Relaxed structures: TiSi

Films of TiSi with (100) faces were cut to different thicknesses. Each has the bulk's composition, and bare surfaces. The in-plane lattice was held at the bulk's, and all atoms relaxed.

The (100) surface of TiSi (Cmmm), 3.6 Å film, relaxed in r2SCAN (VASP):
4
Lattice="3.7991 0 0 0 4.175 0 0 0 14.8073" pbc="T T F"
Ti 0 1.876 6.402
Si 1.9 3.963 6.535
Si 1.9 1.876 8.272
Ti 0 3.963 8.405

The (100) surface of TiSi (Cmmm), 5.4 Å film, relaxed in r2SCAN (VASP):
6
Lattice="3.7991 0 0 0 4.175 0 0 0 16.6146" pbc="T T F"
Ti 0 1.876 6.471
Si 1.9 3.963 6.457
Si 1.9 1.876 8.307
Ti 0 3.963 8.307
Ti 0 1.876 10.144
Si 1.9 3.963 10.158

The (100) surface of TiSi (Cmmm), 7.2 Å film, relaxed in r2SCAN (VASP):
8
Lattice="3.7991 0 0 0 4.175 0 0 0 18.4219" pbc="T T F"
Ti 0 1.876 6.452
Si 1.9 3.963 6.468
Si 1.9 1.876 8.222
Ti 0 3.963 8.35
Ti 0 1.876 10.072
Si 1.9 3.963 10.199
Si 1.9 1.876 11.954
Ti 0 3.963 11.97

The (100) surface of TiSi (Cmmm), 9.0 Å film, relaxed in r2SCAN (VASP):
10
Lattice="3.7991 0 0 0 4.175 0 0 0 20.2292" pbc="T T F"
Ti 0 1.876 6.435
Si 1.9 3.963 6.445
Si 1.9 1.876 8.22
Ti 0 3.963 8.327
Ti 0 1.876 10.115
Si 1.9 3.963 10.115
Ti 0 3.963 11.902
Si 1.9 1.876 12.009
Ti 0 1.876 13.795
Si 1.9 3.963 13.784
